Relaxed structures: Zn2Ga2O5

Biaxial strain was applied to Zn2Ga2O5 in the (10-10) plane. Positive strain is tensile. Indices refer to the conventional cell of the ordered crystal (R3m). The atoms and the rest of the lattice relaxed, so that the only stress is the imposed one.

Zn2Ga2O5 (R3m), relaxed in HSE06:
{"group": "R3m", "cell": {"a": 3.181, "c": 33.668}, "sites": [["Ga", "3a", 0, 0, 0.4132], ["Ga", "3a", 0, 0, 0.5798], ["O", "3a", 0, 0, 0.08], ["O", "3a", 0, 0, 0.2184], ["O", "3a", 0, 0, 0.3538], ["O", "3a", 0, 0, 0.4727], ["O", "3a", 0, 0, 0.9414], ["Zn", "3a", 0, 0, 0], ["Zn", "3a", 0, 0, 0.1597]]}

Zn2Ga2O5 (R3m), relaxed in r2SCAN+D4:
{"group": "R3m", "cell": {"a": 3.168, "c": 33.538}, "sites": [["Ga", "3a", 0, 0, 0.4202], ["Ga", "3a", 0, 0, 0.5868], ["O", "3a", 0, 0, 0.0585], ["O", "3a", 0, 0, 0.5272], ["O", "3a", 0, 0, 0.6462], ["O", "3a", 0, 0, 0.7818], ["O", "3a", 0, 0, 0.92], ["Zn", "3a", 0, 0, 0.0001], ["Zn", "3a", 0, 0, 0.8402]]}

Zn2Ga2O5 (R3m), -3% biaxial strain in the (10-10) plane, relaxed in HSE06:
{"group": "Cm", "cell": {"a": 5.714, "b": 3.086, "c": 11.038, "beta": 99.52}, "sites": [["Ga", "2a", 0.0848, 0.5, 0.7393], ["Ga", "2a", 0.4095, 0, 0.2397], ["O", "2a", 0.0857, 0, 0.24], ["O", "2a", 0.2169, 0, 0.6552], ["O", "2a", 0.3459, 0, 0.0603], ["O", "2a", 0.4544, 0.5, 0.8241], ["O", "2a", 0.4605, 0, 0.4194], ["Zn", "2a", 0.0047, 0, 0.0021], ["Zn", "2a", 0.1566, 0, 0.477]]}

Zn2Ga2O5 (R3m), -3% biaxial strain in the (10-10) plane, relaxed in PBEsol:
{"group": "Cm", "cell": {"a": 5.721, "b": 3.088, "c": 11.013, "beta": 99.54}, "sites": [["Ga", "2a", 0.0853, 0.5, 0.7394], ["Ga", "2a", 0.4094, 0, 0.2397], ["O", "2a", 0.0859, 0, 0.24], ["O", "2a", 0.2183, 0, 0.6549], ["O", "2a", 0.3454, 0, 0.0595], ["O", "2a", 0.4529, 0.5, 0.8243], ["O", "2a", 0.4604, 0, 0.4202], ["Zn", "2a", 0.0048, 0, 0.0019], ["Zn", "2a", 0.1567, 0, 0.4772]]}

Zn2Ga2O5 (R3m), -3% biaxial strain in the (10-10) plane, relaxed in r2SCAN:
{"group": "Cm", "cell": {"a": 5.709, "b": 3.081, "c": 11.028, "beta": 99.54}, "sites": [["Ga", "2a", 0.085, 0.5, 0.7393], ["Ga", "2a", 0.4092, 0, 0.2397], ["O", "2a", 0.0857, 0, 0.24], ["O", "2a", 0.2175, 0, 0.6549], ["O", "2a", 0.3455, 0, 0.06], ["O", "2a", 0.4538, 0.5, 0.8243], ["O", "2a", 0.4605, 0, 0.4197], ["Zn", "2a", 0.0046, 0, 0.0019], ["Zn", "2a", 0.1571, 0, 0.4772]]}

Zn2Ga2O5 (R3m), -3% biaxial strain in the (10-10) plane, relaxed in r2SCAN+D4:
{"group": "Cm", "cell": {"a": 5.694, "b": 3.073, "c": 10.997, "beta": 99.57}, "sites": [["Ga", "2a", 0.085, 0.5, 0.7393], ["Ga", "2a", 0.4091, 0, 0.2397], ["O", "2a", 0.0857, 0, 0.24], ["O", "2a", 0.2179, 0, 0.6549], ["O", "2a", 0.3452, 0, 0.0599], ["O", "2a", 0.4537, 0.5, 0.8244], ["O", "2a", 0.4607, 0, 0.4198], ["Zn", "2a", 0.0044, 0, 0.0019], ["Zn", "2a", 0.1573, 0, 0.4772]]}

Zn2Ga2O5 (R3m), -1.5% biaxial strain in the (10-10) plane, relaxed in HSE06:
{"group": "Cm", "cell": {"a": 5.607, "b": 3.133, "c": 11.204, "beta": 99.37}, "sites": [["Ga", "2a", 0.0823, 0.5, 0.7393], ["Ga", "2a", 0.4115, 0, 0.2397], ["O", "2a", 0.0831, 0, 0.24], ["O", "2a", 0.2176, 0, 0.6552], ["O", "2a", 0.35, 0, 0.0609], ["O", "2a", 0.4476, 0.5, 0.824], ["O", "2a", 0.4664, 0, 0.4188], ["Zn", "2a", 0.0026, 0, 0.001], ["Zn", "2a", 0.1579, 0, 0.4782]]}

Zn2Ga2O5 (R3m), -1.5% biaxial strain in the (10-10) plane, relaxed in PBEsol:
{"group": "Cm", "cell": {"a": 5.613, "b": 3.136, "c": 11.179, "beta": 99.4}, "sites": [["Ga", "2a", 0.0824, 0.5, 0.7394], ["Ga", "2a", 0.4115, 0, 0.2396], ["O", "2a", 0.0832, 0, 0.2399], ["O", "2a", 0.2182, 0, 0.6549], ["O", "2a", 0.3496, 0, 0.0602], ["O", "2a", 0.4469, 0.5, 0.8244], ["O", "2a", 0.4665, 0, 0.4194], ["Zn", "2a", 0.0026, 0, 0.0007], ["Zn", "2a", 0.158, 0, 0.4784]]}

Zn2Ga2O5 (R3m), -1.5% biaxial strain in the (10-10) plane, relaxed in r2SCAN:
{"group": "Cm", "cell": {"a": 5.601, "b": 3.129, "c": 11.194, "beta": 99.38}, "sites": [["Ga", "2a", 0.0823, 0.5, 0.7394], ["Ga", "2a", 0.4114, 0, 0.2397], ["O", "2a", 0.0831, 0, 0.2399], ["O", "2a", 0.2178, 0, 0.6549], ["O", "2a", 0.3498, 0, 0.0607], ["O", "2a", 0.4474, 0.5, 0.8244], ["O", "2a", 0.4664, 0, 0.4189], ["Zn", "2a", 0.0025, 0, 0.0007], ["Zn", "2a", 0.1582, 0, 0.4784]]}

Zn2Ga2O5 (R3m), -1.5% biaxial strain in the (10-10) plane, relaxed in r2SCAN+D4:
{"group": "Cm", "cell": {"a": 5.586, "b": 3.12, "c": 11.161, "beta": 99.4}, "sites": [["Ga", "2a", 0.0826, 0.5, 0.7394], ["Ga", "2a", 0.4113, 0, 0.2397], ["O", "2a", 0.0831, 0, 0.2399], ["O", "2a", 0.218, 0, 0.6548], ["O", "2a", 0.3496, 0, 0.0607], ["O", "2a", 0.4473, 0.5, 0.8244], ["O", "2a", 0.4664, 0, 0.419], ["Zn", "2a", 0.0023, 0, 0.0007], ["Zn", "2a", 0.1583, 0, 0.4784]]}

Zn2Ga2O5 (R3m), +1.5% biaxial strain in the (10-10) plane, relaxed in HSE06:
{"group": "Cm", "cell": {"a": 5.422, "b": 3.229, "c": 11.542, "beta": 99.27}, "sites": [["Ga", "2a", 0.0855, 0.5, 0.7604], ["Ga", "2a", 0.4224, 0, 0.2606], ["O", "2a", 0.0208, 0.5, 0.5824], ["O", "2a", 0.0643, 0, 0.1757], ["O", "2a", 0.1427, 0.5, 0.9379], ["O", "2a", 0.2807, 0.5, 0.3451], ["O", "2a", 0.4236, 0.5, 0.7601], ["Zn", "2a", 0.0028, 0, 0.0004], ["Zn", "2a", 0.3383, 0.5, 0.5204]]}

Zn2Ga2O5 (R3m), +1.5% biaxial strain in the (10-10) plane, relaxed in PBEsol:
{"group": "Cm", "cell": {"a": 5.423, "b": 3.231, "c": 11.516, "beta": 99.29}, "sites": [["Ga", "2a", 0.0775, 0.5, 0.7394], ["Ga", "2a", 0.4145, 0, 0.2396], ["O", "2a", 0.0762, 0, 0.2399], ["O", "2a", 0.2183, 0, 0.6545], ["O", "2a", 0.3574, 0, 0.0614], ["O", "2a", 0.4367, 0.5, 0.8248], ["O", "2a", 0.4795, 0, 0.4182], ["Zn", "2a", 0.1617, 0, 0.4799], ["Zn", "2a", 0.4972, 0.5, 0.9992]]}

Zn2Ga2O5 (R3m), +1.5% biaxial strain in the (10-10) plane, relaxed in r2SCAN:
{"group": "Cm", "cell": {"a": 5.411, "b": 3.224, "c": 11.53, "beta": 99.25}, "sites": [["Ga", "2a", 0.0775, 0.5, 0.7394], ["Ga", "2a", 0.4146, 0, 0.2396], ["O", "2a", 0.0763, 0, 0.2399], ["O", "2a", 0.2187, 0, 0.6546], ["O", "2a", 0.3576, 0, 0.0619], ["O", "2a", 0.4362, 0.5, 0.8247], ["O", "2a", 0.4793, 0, 0.4177], ["Zn", "2a", 0.1616, 0, 0.4799], ["Zn", "2a", 0.4972, 0.5, 0.9993]]}

Zn2Ga2O5 (R3m), +1.5% biaxial strain in the (10-10) plane, relaxed in r2SCAN+D4:
{"group": "Cm", "cell": {"a": 5.396, "b": 3.215, "c": 11.496, "beta": 99.23}, "sites": [["Ga", "2a", 0.0775, 0.5, 0.7394], ["Ga", "2a", 0.4147, 0, 0.2396], ["O", "2a", 0.0763, 0, 0.2399], ["O", "2a", 0.2185, 0, 0.6545], ["O", "2a", 0.3577, 0, 0.0619], ["O", "2a", 0.4363, 0.5, 0.8247], ["O", "2a", 0.4793, 0, 0.4177], ["Zn", "2a", 0.1615, 0, 0.48], ["Zn", "2a", 0.4973, 0.5, 0.9992]]}

Zn2Ga2O5 (R3m), +3% biaxial strain in the (10-10) plane, relaxed in HSE06:
{"group": "Cm", "cell": {"a": 5.342, "b": 3.277, "c": 11.713, "beta": 99.29}, "sites": [["Ga", "2a", 0.0756, 0.5, 0.7394], ["Ga", "2a", 0.4155, 0, 0.2396], ["O", "2a", 0.0724, 0, 0.2399], ["O", "2a", 0.2202, 0, 0.6547], ["O", "2a", 0.3606, 0, 0.0626], ["O", "2a", 0.4306, 0.5, 0.8246], ["O", "2a", 0.4857, 0, 0.417], ["Zn", "2a", 0.164, 0, 0.4799], ["Zn", "2a", 0.4944, 0.5, 0.9993]]}

Zn2Ga2O5 (R3m), +3% biaxial strain in the (10-10) plane, relaxed in PBEsol:
{"group": "Cm", "cell": {"a": 5.34, "b": 3.279, "c": 11.685, "beta": 99.28}, "sites": [["Ga", "2a", 0.0755, 0.5, 0.7395], ["Ga", "2a", 0.4154, 0, 0.2396], ["O", "2a", 0.0719, 0, 0.2399], ["O", "2a", 0.2184, 0, 0.6542], ["O", "2a", 0.3611, 0, 0.0619], ["O", "2a", 0.4324, 0.5, 0.8251], ["O", "2a", 0.4861, 0, 0.4176], ["Zn", "2a", 0.1638, 0, 0.4804], ["Zn", "2a", 0.4944, 0.5, 0.9988]]}

Zn2Ga2O5 (R3m), +3% biaxial strain in the (10-10) plane, relaxed in r2SCAN:
{"group": "Cm", "cell": {"a": 5.329, "b": 3.272, "c": 11.7, "beta": 99.24}, "sites": [["Ga", "2a", 0.0755, 0.5, 0.7395], ["Ga", "2a", 0.4157, 0, 0.2396], ["O", "2a", 0.0722, 0, 0.2398], ["O", "2a", 0.2191, 0, 0.6544], ["O", "2a", 0.3612, 0, 0.0624], ["O", "2a", 0.4316, 0.5, 0.8249], ["O", "2a", 0.4858, 0, 0.4172], ["Zn", "2a", 0.1636, 0, 0.4803], ["Zn", "2a", 0.4944, 0.5, 0.9989]]}

Zn2Ga2O5 (R3m), +3% biaxial strain in the (10-10) plane, relaxed in r2SCAN+D4:
{"group": "Cm", "cell": {"a": 5.313, "b": 3.263, "c": 11.665, "beta": 99.21}, "sites": [["Ga", "2a", 0.0754, 0.5, 0.7395], ["Ga", "2a", 0.4158, 0, 0.2396], ["O", "2a", 0.0722, 0, 0.2398], ["O", "2a", 0.2186, 0, 0.6543], ["O", "2a", 0.3615, 0, 0.0624], ["O", "2a", 0.4318, 0.5, 0.825], ["O", "2a", 0.4859, 0, 0.4172], ["Zn", "2a", 0.1634, 0, 0.4804], ["Zn", "2a", 0.4946, 0.5, 0.9988]]}

Zn2Ga2O5 (R3m), +3% biaxial strain in the (10-10) plane, other dimensions held, relaxed in HSE06:
{"group": "Cm", "cell": {"a": 5.51, "b": 3.277, "c": 11.705, "beta": 99.03}, "sites": [["Ga", "2a", 0.0858, 0.5, 0.7604], ["Ga", "2a", 0.4221, 0, 0.2606], ["O", "2a", 0.0216, 0.5, 0.5826], ["O", "2a", 0.0657, 0, 0.1759], ["O", "2a", 0.1429, 0.5, 0.9377], ["O", "2a", 0.2786, 0.5, 0.3448], ["O", "2a", 0.4234, 0.5, 0.7601], ["Zn", "2a", 0.0018, 0, 0.9998], ["Zn", "2a", 0.339, 0.5, 0.521]]}

Zn2Ga2O5 (R3m), +3% biaxial strain in the (10-10) plane, other dimensions held, relaxed in PBEsol:
{"group": "Cm", "cell": {"a": 5.514, "b": 3.279, "c": 11.678, "beta": 99.06}, "sites": [["Ga", "2a", 0.0858, 0.5, 0.7604], ["Ga", "2a", 0.4221, 0, 0.2606], ["O", "2a", 0.0214, 0.5, 0.582], ["O", "2a", 0.0645, 0, 0.1753], ["O", "2a", 0.1429, 0.5, 0.9385], ["O", "2a", 0.2798, 0.5, 0.3453], ["O", "2a", 0.4235, 0.5, 0.7601], ["Zn", "2a", 0.0018, 0, 0.0002], ["Zn", "2a", 0.339, 0.5, 0.5207]]}

Zn2Ga2O5 (R3m), +3% biaxial strain in the (10-10) plane, other dimensions held, relaxed in r2SCAN:
{"group": "Cm", "cell": {"a": 5.502, "b": 3.272, "c": 11.693, "beta": 99.02}, "sites": [["Ga", "2a", 0.0857, 0.5, 0.7604], ["Ga", "2a", 0.4221, 0, 0.2606], ["O", "2a", 0.0216, 0.5, 0.5824], ["O", "2a", 0.0651, 0, 0.1755], ["O", "2a", 0.1427, 0.5, 0.938], ["O", "2a", 0.2793, 0.5, 0.3452], ["O", "2a", 0.4234, 0.5, 0.7601], ["Zn", "2a", 0.0018, 0, 0.0001], ["Zn", "2a", 0.3392, 0.5, 0.5207]]}

Zn2Ga2O5 (R3m), +3% biaxial strain in the (10-10) plane, other dimensions held, relaxed in r2SCAN+D4:
{"group": "Cm", "cell": {"a": 5.487, "b": 3.263, "c": 11.659, "beta": 99.03}, "sites": [["Ga", "2a", 0.0856, 0.5, 0.7604], ["Ga", "2a", 0.4222, 0, 0.2606], ["O", "2a", 0.0216, 0.5, 0.5824], ["O", "2a", 0.0649, 0, 0.1754], ["O", "2a", 0.1426, 0.5, 0.938], ["O", "2a", 0.2796, 0.5, 0.3453], ["O", "2a", 0.4234, 0.5, 0.7601], ["Zn", "2a", 0.0018, 0, 0.0002], ["Zn", "2a", 0.3393, 0.5, 0.5207]]}
